Relaxed structures: RbK2NbO4

In RbK2NbO4, every K atom was replaced by Na or Cs. Each began in the structure of RbK2NbO4, and the atoms and the lattice relaxed within its symmetry.

RbNa2NbO4 (I-42m), relaxed in r2SCAN:
{"group": "I-42m", "cell": {"a": 5.922, "c": 7.644}, "sites": [["Na", "4d", 0, 0.5, 0.25], ["Nb", "2b", 0, 0, 0.5], ["O", "8i", 0.1814, 0.1814, 0.6396], ["Rb", "2a", 0, 0, 0]]}

RbCs2NbO4 (I-42m), unstable to distortion according to a learned potential, relaxed in r2SCAN:
{"group": "I-42m", "cell": {"a": 5.945, "c": 11.997}, "sites": [["Cs", "4d", 0, 0.5, 0.25], ["Nb", "2b", 0, 0, 0.5], ["O", "8i", 0.1808, 0.1808, 0.5892], ["Rb", "2a", 0, 0, 0]]}
